Relaxed structures: Ga3Al2SbN3As3

Films of Ga3Al2SbN3As3 with (10-10) faces were cut to different thicknesses. Each has the bulk's composition, and bare surfaces. Indices refer to the conventional cell of the ordered crystal (P31m). The in-plane lattice was held at the bulk's, and all atoms relaxed.

Ga3Al2SbN3As3 (P31m), relaxed in PBEsol (VASP):
{"group": "P31m", "cell": {"a": 5.934, "c": 6.644}, "sites": [["Al", "2b", "1/3", "2/3", 0.9211], ["As", "3c", 0, 0.6133, 0.1609], ["Ga", "3c", 0, 0.6724, 0.5427], ["N", "1a", 0, 0, 0.5445], ["N", "2b", "1/3", "2/3", 0.6369], ["Sb", "1a", 0, 0, 0.9785]]}

The (10-10) surface of Ga3Al2SbN3As3 (P31m), 5.1 Å film, relaxed in r2SCAN (VASP):
12
Lattice="6.1022 0 0 0 6.4726 0 0 0 16.972" pbc="T T F"
As 2.98 1.03 6.095
Al 4.816 6.032 6.865
N 4.974 4.236 7.008
Ga 3.363 3.22 7.074
As 6.037 0.928 8.486
Ga 0.056 3.611 8.486
N 2.047 3.754 8.486
Sb 2.312 6.363 8.486
Ga 3.363 3.22 9.898
N 4.974 4.236 9.964
Al 4.816 6.032 10.107
As 2.98 1.03 10.877

The (10-10) surface of Ga3Al2SbN3As3 (P31m), 5.1 Å film, relaxed in PBEsol (VASP):
12
Lattice="5.9305 0 0 0 6.6471 0 0 0 16.972" pbc="T T F"
As 2.86 1.062 6.115
Al 4.677 6.166 6.865
N 4.866 4.358 6.99
Ga 3.304 3.278 7.079
As 5.778 0.991 8.486
Ga 0.088 3.774 8.486
N 2.027 3.783 8.486
Sb 2.208 6.592 8.486
Ga 3.304 3.278 9.893
N 4.866 4.358 9.982
Al 4.677 6.166 10.107
As 2.86 1.062 10.858

The (10-10) surface of Ga3Al2SbN3As3 (P31m), 10.3 Å film, relaxed in r2SCAN (VASP):
24
Lattice="6.1022 0 0 0 6.4726 0 0 0 22.1091" pbc="T T F"
As 3.195 1.348 5.777
Al 4.738 6.145 6.932
Ga 3.351 3.296 7.256
N 4.932 4.383 7.325
Sb 2.031 6.39 7.653
As 5.958 0.986 8.497
Ga 0.096 3.547 8.572
N 2.051 3.652 8.639
As 3.061 0.692 10.004
Ga 3.058 3.338 10.241
N 5.14 4.007 10.277
Al 5.105 5.906 10.264
N 2.089 4.007 11.832
Al 2.054 5.906 11.845
Ga 0.007 3.338 11.868
As 0.01 0.692 12.105
Ga 3.147 3.547 13.537
N 5.102 3.652 13.47
As 2.907 0.986 13.612
Sb 5.082 6.39 14.456
N 1.881 4.383 14.784
Ga 0.3 3.296 14.853
Al 1.687 6.145 15.177
As 0.144 1.348 16.332

The (10-10) surface of Ga3Al2SbN3As3 (P31m), 10.3 Å film, relaxed in PBEsol (VASP):
24
Lattice="5.9305 0 0 0 6.6471 0 0 0 22.1091" pbc="T T F"
As 3.151 1.357 5.753
Al 4.609 6.272 7.011
Ga 3.301 3.322 7.232
N 4.824 4.481 7.319
Sb 1.92 6.592 7.609
As 5.699 1.041 8.612
Ga 0.108 3.677 8.584
N 2.025 3.728 8.612
As 2.932 0.749 9.967
Ga 3.007 3.477 10.222
N 4.994 4.126 10.298
Al 4.942 6.046 10.32
N 2.029 4.126 11.811
Al 1.977 6.046 11.789
Ga 0.041 3.477 11.887
As 5.898 0.749 12.142
As 2.734 1.041 13.497
Ga 3.073 3.677 13.525
N 4.991 3.728 13.497
Sb 4.885 6.592 14.5
N 1.859 4.481 14.79
Ga 0.336 3.322 14.877
Al 1.644 6.272 15.098
As 0.186 1.357 16.357

The (10-10) surface of Ga3Al2SbN3As3 (P31m), 15.4 Å film, relaxed in r2SCAN (VASP):
36
Lattice="6.1022 0 0 0 6.4726 0 0 0 27.2461" pbc="T T F"
As 3.795 1.735 5.951
Sb 1.876 6.422 6.225
Al 5.242 0.004 6.982
Ga 3.172 4.094 7.403
N 4.978 4.834 7.831
As 0.77 0.947 8.608
Ga 0.201 3.464 8.757
N 2.053 3.979 8.929
Al 4.873 5.587 9.626
As 2.947 0.687 9.973
Ga 3.03 3.223 10.388
N 5.034 3.841 10.382
As 5.794 0.606 11.479
Al 1.811 5.815 11.736
Ga 5.996 3.183 11.979
N 1.936 3.915 11.986
As 2.392 0.793 13.623
Ga 2.962 3.294 13.623
N 4.996 3.28 13.623
Sb 4.677 6.09 13.623
Ga 5.996 3.183 15.267
N 1.936 3.915 15.26
Al 1.811 5.815 15.51
As 5.794 0.606 15.767
Ga 3.03 3.223 16.859
N 5.034 3.841 16.864
As 2.947 0.687 17.273
Al 4.873 5.587 17.621
N 2.053 3.979 18.317
Ga 0.201 3.464 18.489
As 0.77 0.947 18.638
N 4.978 4.834 19.415
Ga 3.172 4.094 19.843
Al 5.242 0.004 20.264
Sb 1.876 6.422 21.021
As 3.795 1.735 21.295

The (10-10) surface of Ga3Al2SbN3As3 (P31m), 15.4 Å film, relaxed in PBEsol (VASP):
36
Lattice="5.9305 0 0 0 6.6471 0 0 0 27.2461" pbc="T T F"
As 3.653 1.788 5.975
Sb 1.789 6.602 6.306
Al 5.01 0.009 7.05
Ga 3.081 4.199 7.421
N 4.863 4.948 7.856
As 0.71 0.98 8.676
Ga 0.172 3.513 8.758
N 1.994 4.057 8.961
Al 4.782 5.692 9.65
As 2.956 0.72 10.005
Ga 2.971 3.309 10.406
N 4.91 3.927 10.406
As 5.606 0.646 11.473
Al 1.795 5.957 11.727
Ga 5.874 3.312 11.995
N 1.898 4.027 11.997
As 2.207 0.863 13.623
Ga 2.909 3.417 13.623
N 4.885 3.378 13.623
Sb 4.485 6.283 13.623
N 1.898 4.027 15.249
Ga 5.874 3.312 15.251
Al 1.795 5.957 15.519
As 5.606 0.646 15.773
Ga 2.971 3.309 16.84
N 4.91 3.927 16.84
As 2.956 0.72 17.241
Al 4.782 5.692 17.596
N 1.994 4.057 18.285
Ga 0.172 3.513 18.488
As 0.71 0.98 18.57
N 4.863 4.948 19.39
Ga 3.081 4.199 19.826
Al 5.01 0.009 20.196
Sb 1.789 6.602 20.941
As 3.653 1.788 21.272
